Orthorhombic PbNi3S4 from first principles

This crystal was modelled from SnPt3S4 (Pmmm; itself made from PtS by substitution) by replacing Sn by Pb, then replacing Pt by Ni.

Method
Structure relaxed by LDA in the program VASP. Relaxed separately: the machine-learned potential PET-OMat-S.

Computing times, on virtual CPUs of a shared server
Method | k-points | One run
LDA (VASP) | 11×11×3 | 3 min on 2 CPUs
PET-OMat-S | n/a | under 1 s on 1 CPU
One run is the wall time to compute the 8-atom cell from scratch, at fixed geometry with those k-points, plus any analysis of its bands, orbitals and charges, which differs between methods.

A machine-learned potential finds that this structure, once disturbed, distorts and gains at least 28 meV per atom. The density of states is a broadened average over interpolated bands, and can be 20% or more from the value at the Fermi level itself. The properties listed below are for a state with no moment on Ni. The formation energy's elemental references include the S8 molecule.

Structure
The crystal is orthorhombic (Pmmm). Its primitive cell in JSON:
{"lattice_angstrom": [[3.4259, 0.0, 0.0], [0.0, 3.288, 0.0], [0.0, 0.0, 12.603]], "species": ["S", "S", "S", "S", "Pb", "Ni", "Ni", "Ni"], "fractional": [[0.0, 0.0, 0.1069], [0.0, 0.0, 0.8931], [0.0, 0.0, 0.6765], [0.0, 0.0, 0.3235], [0.5, 0.0, 0.5], [0.5, 0.0, 0.0], [0.0, 0.5, 0.7838], [0.0, 0.5, 0.2162]]}

Stability
At 0 K, local-orbital PBEsol in the program CP2K finds it unstable, with imaginary vibration at the zone centre (down to 76i cm⁻¹).

Properties
Property | Method and value
Formation energy (eV/atom) | LDA gives −0.373, PET-OMat-S gives −0.255
Volume per atom (Å³) | LDA gives 17.75, PET-OMat-S gives 19.18
Bulk modulus (GPa) | PET-OMat-S gives 67
Density of states at E_F (states/eV per atom) | LDA gives 0.47

It has no band gap in LDA, and the states at the Fermi level are mainly Ni d and S p.